Relaxed structures: Rb2AgRhCl6

In Rb2AgRhCl6, every Rb atom was replaced by Na, K, Cs or Tl. Each began in the structure of Rb2AgRhCl6, and the atoms and the lattice relaxed within its symmetry.

Rb2AgRhCl6 (Fm-3m), relaxed in HSE06 (VASP):
{"group": "Fm-3m", "cell": {"a": 10.124}, "sites": [["Ag", "4a", 0, 0, 0], ["Cl", "24e", 0, 0, 0.2676], ["Rb", "8c", 0.25, 0.25, 0.25], ["Rh", "4b", 0, 0, 0.5]]}

Rb2AgRhCl6 (Fm-3m), relaxed in PBEsol (GPAW):
{"group": "Fm-3m", "cell": {"a": 9.916}, "sites": [["Ag", "4a", 0, 0, 0], ["Cl", "24e", 0, 0, 0.2626], ["Rb", "8c", 0.25, 0.25, 0.25], ["Rh", "4b", 0, 0, 0.5]]}

Rb2AgRhCl6 (Fm-3m), relaxed in OFR2 (VASP):
{"group": "Fm-3m", "cell": {"a": 9.913}, "sites": [["Ag", "4a", 0, 0, 0], ["Cl", "24e", 0, 0, 0.2628], ["Rb", "8c", 0.25, 0.25, 0.25], ["Rh", "4b", 0, 0, 0.5]]}

Na2AgRhCl6 (Fm-3m), unstable to distortion according to a learned potential, relaxed in PBEsol (GPAW):
{"group": "Fm-3m", "cell": {"a": 9.787}, "sites": [["Ag", "4a", 0, 0, 0], ["Cl", "24e", 0, 0, 0.2614], ["Na", "8c", 0.25, 0.25, 0.25], ["Rh", "4b", 0, 0, 0.5]]}

Na2AgRhCl6 (Fm-3m), unstable to distortion according to a learned potential, relaxed in r2SCAN (VASP):
{"group": "Fm-3m", "cell": {"a": 9.891}, "sites": [["Ag", "4a", 0, 0, 0], ["Cl", "24e", 0, 0, 0.2626], ["Na", "8c", 0.25, 0.25, 0.25], ["Rh", "4b", 0, 0, 0.5]]}

Na2AgRhCl6 (Fm-3m), unstable to distortion according to a learned potential, relaxed in OFR2 (VASP):
{"group": "Fm-3m", "cell": {"a": 9.8}, "sites": [["Ag", "4a", 0, 0, 0], ["Cl", "24e", 0, 0, 0.2618], ["Na", "8c", 0.25, 0.25, 0.25], ["Rh", "4b", 0, 0, 0.5]]}

K2AgRhCl6 (Fm-3m), unstable to distortion according to a learned potential, relaxed in PBEsol (GPAW):
{"group": "Fm-3m", "cell": {"a": 9.858}, "sites": [["Ag", "4a", 0, 0, 0], ["Cl", "24e", 0, 0, 0.262], ["K", "8c", 0.25, 0.25, 0.25], ["Rh", "4b", 0, 0, 0.5]]}

K2AgRhCl6 (Fm-3m), unstable to distortion according to a learned potential, relaxed in r2SCAN (VASP):
{"group": "Fm-3m", "cell": {"a": 9.969}, "sites": [["Ag", "4a", 0, 0, 0], ["Cl", "24e", 0, 0, 0.2633], ["K", "8c", 0.25, 0.25, 0.25], ["Rh", "4b", 0, 0, 0.5]]}

K2AgRhCl6 (Fm-3m), unstable to distortion according to a learned potential, relaxed in OFR2 (VASP):
{"group": "Fm-3m", "cell": {"a": 9.85}, "sites": [["Ag", "4a", 0, 0, 0], ["Cl", "24e", 0, 0, 0.2622], ["K", "8c", 0.25, 0.25, 0.25], ["Rh", "4b", 0, 0, 0.5]]}

Cs2AgRhCl6 (Fm-3m), relaxed in HSE06 (VASP):
{"group": "Fm-3m", "cell": {"a": 10.27}, "sites": [["Ag", "4a", 0, 0, 0], ["Cl", "24e", 0, 0, 0.2698], ["Cs", "8c", 0.25, 0.25, 0.25], ["Rh", "4b", 0, 0, 0.5]]}

Cs2AgRhCl6 (Fm-3m), relaxed in PBEsol (GPAW):
{"group": "Fm-3m", "cell": {"a": 10.022}, "sites": [["Ag", "4a", 0, 0, 0], ["Cl", "24e", 0, 0, 0.2638], ["Cs", "8c", 0.25, 0.25, 0.25], ["Rh", "4b", 0, 0, 0.5]]}

Cs2AgRhCl6 (Fm-3m), relaxed in OFR2 (VASP):
{"group": "Fm-3m", "cell": {"a": 10.032}, "sites": [["Ag", "4a", 0, 0, 0], ["Cl", "24e", 0, 0, 0.2643], ["Cs", "8c", 0.25, 0.25, 0.25], ["Rh", "4b", 0, 0, 0.5]]}

Tl2AgRhCl6 (Fm-3m), unstable to distortion according to a learned potential, relaxed in PBEsol (GPAW):
{"group": "Fm-3m", "cell": {"a": 9.83}, "sites": [["Ag", "4a", 0, 0, 0], ["Cl", "24e", 0, 0, 0.262], ["Rh", "4b", 0, 0, 0.5], ["Tl", "8c", 0.25, 0.25, 0.25]]}

Tl2AgRhCl6 (Fm-3m), unstable to distortion according to a learned potential, relaxed in r2SCAN (VASP):
{"group": "Fm-3m", "cell": {"a": 9.974}, "sites": [["Ag", "4a", 0, 0, 0], ["Cl", "24e", 0, 0, 0.2636], ["Rh", "4b", 0, 0, 0.5], ["Tl", "8c", 0.25, 0.25, 0.25]]}

Tl2AgRhCl6 (Fm-3m), unstable to distortion according to a learned potential, relaxed in OFR2 (VASP):
{"group": "Fm-3m", "cell": {"a": 9.852}, "sites": [["Ag", "4a", 0, 0, 0], ["Cl", "24e", 0, 0, 0.2625], ["Rh", "4b", 0, 0, 0.5], ["Tl", "8c", 0.25, 0.25, 0.25]]}

Cs2AgRhCl6 (Fm-3m), held on the lattice of Rb2AgRhCl6, relaxed in HSE06 (VASP):
{"group": "Fm-3m", "cell": {"a": 10.12}, "sites": [["Ag", "4a", 0, 0, 0], ["Cl", "24e", 0, 0, 0.2676], ["Cs", "8c", 0.25, 0.25, 0.25], ["Rh", "4b", 0, 0, 0.5]]}

Cs2AgRhCl6 (Fm-3m), held on the lattice of Rb2AgRhCl6, relaxed in PBEsol (GPAW):
{"group": "Fm-3m", "cell": {"a": 9.916}, "sites": [["Ag", "4a", 0, 0, 0], ["Cl", "24e", 0, 0, 0.2625], ["Cs", "8c", 0.25, 0.25, 0.25], ["Rh", "4b", 0, 0, 0.5]]}

Cs2AgRhCl6 (Fm-3m), held on the lattice of Rb2AgRhCl6, relaxed in r2SCAN (VASP):
{"group": "Fm-3m", "cell": {"a": 10.039}, "sites": [["Ag", "4a", 0, 0, 0], ["Cl", "24e", 0, 0, 0.2641], ["Cs", "8c", 0.25, 0.25, 0.25], ["Rh", "4b", 0, 0, 0.5]]}

Cs2AgRhCl6 (Fm-3m), held on the lattice of Rb2AgRhCl6, relaxed in OFR2 (VASP):
{"group": "Fm-3m", "cell": {"a": 9.913}, "sites": [["Ag", "4a", 0, 0, 0], ["Cl", "24e", 0, 0, 0.2628], ["Cs", "8c", 0.25, 0.25, 0.25], ["Rh", "4b", 0, 0, 0.5]]}
